Relaxed structures: Cu2Bi2Al2S3Cl8

In Cu2Bi2Al2S3Cl8, one Bi atom in 4 was replaced by Sn, Sb or Pb. All runs used one cell of 34 atoms, in which the atoms and the lattice relaxed.

Sn substituting for Bi in Cu2Bi2Al2S3Cl8 (P63/m), 1 in 4, spin-polarized, relaxed in PBE+D3(BJ) (VASP):
34
Lattice="6.5188 0 0 -3.2594 5.6455 0 0 0 23.0839" pbc="T T T"
Cl 3.259 1.882 0.278
Al 0 3.764 1.746
Cl -0.462 1.833 2.572
Cl 1.903 4.329 2.572
Cl -1.441 5.129 2.572
Sn 3.259 1.882 3.796
S 4.287 0.105 5.736
S 1.207 1.88 5.736
S 4.284 3.66 5.736
Cu 0 0 5.82
Cu 0 3.764 5.813
Bi 3.259 1.882 7.438
Cl -0.578 1.85 8.968
Cl 1.946 4.22 8.968
Cl -1.368 5.221 8.968
Al 0 3.764 9.786
Cl 3.259 1.882 11.304
Cl 0 3.764 11.911
Al 3.259 1.882 13.392
Cl 4.651 0.462 14.268
Cl 1.334 1.387 14.268
Cl 3.793 3.796 14.268
Bi 0 3.764 15.566
Cu 0 0 17.335
Cu 3.259 1.882 17.336
S -1.017 1.998 17.338
S 2.038 3.766 17.338
S -1.021 5.527 17.338
Bi 0 3.764 19.117
Cl 4.656 0.47 20.392
Cl 1.339 1.378 20.392
Cl 3.784 3.797 20.392
Al 3.259 1.882 21.272
Cl 0 3.764 22.698

Sb substituting for Bi in Cu2Bi2Al2S3Cl8 (P63/m), 1 in 4, relaxed in PBE+D3(BJ) (VASP):
34
Lattice="6.5333 0 0 -3.2667 5.658 0 0 0 22.8972" pbc="T T T"
Cl 3.267 1.886 0.334
Al 0 3.772 1.84
Cl -0.554 1.856 2.682
Cl 1.936 4.25 2.682
Cl -1.382 5.21 2.682
Sb 3.267 1.886 4.061
Cu 0 0 5.659
S 4.282 0.131 5.699
S 1.239 1.884 5.699
S 4.278 3.643 5.699
Cu 0 3.772 5.659
Bi 3.267 1.886 7.474
Cl -0.52 1.851 8.783
Cl 1.924 4.282 8.783
Cl -1.404 5.183 8.783
Al 0 3.772 9.638
Cl 3.267 1.886 11.107
Cl 0 3.772 11.74
Al 3.267 1.886 13.221
Cl 4.663 0.463 14.057
Cl 1.336 1.388 14.057
Cl 3.801 3.807 14.057
Bi 0 3.772 15.448
Cu 0 0 17.177
Cu 3.267 1.886 17.178
S -1.025 1.993 17.18
S 2.053 3.774 17.18
S -1.028 5.549 17.18
Bi 0 3.772 18.928
Cl 4.658 0.46 20.276
Cl 1.336 1.395 20.276
Cl 3.806 3.804 20.276
Al 3.267 1.886 21.132
Cl 0 3.772 22.627

Pb substituting for Bi in Cu2Bi2Al2S3Cl8 (P63/m), 1 in 4, spin-polarized, relaxed in PBE+D3(BJ) (VASP):
34
Lattice="6.5262 0 0 -3.2631 5.6519 0 0 0 23.1793" pbc="T T T"
Cl 3.263 1.884 0.255
Al 0 3.768 1.714
Cl -0.443 1.835 2.549
Cl 1.896 4.35 2.549
Cl -1.452 5.118 2.549
Pb 3.263 1.884 3.747
S 4.299 0.092 5.79
S 1.193 1.882 5.79
S 4.297 3.677 5.79
Cu 0 0 5.896
Cu 0 3.768 5.892
Bi 3.263 1.884 7.472
Cl -0.59 1.856 9.028
Cl 1.951 4.213 9.028
Cl -1.361 5.235 9.028
Al 0 3.768 9.843
Cl 3.263 1.884 11.372
Cl 0 3.768 11.968
Al 3.263 1.884 13.459
Cl 4.653 0.462 14.336
Cl 1.336 1.392 14.336
Cl 3.8 3.799 14.336
Bi 0 3.768 15.63
Cu 0 0 17.401
Cu 3.263 1.884 17.401
S -1.019 1.998 17.401
S 2.042 3.77 17.401
S -1.023 5.535 17.401
Bi 0 3.768 19.166
Cl 4.662 0.471 20.472
Cl 1.34 1.379 20.472
Cl 3.787 3.802 20.472
Al 3.263 1.884 21.337
Cl 0 3.768 22.768
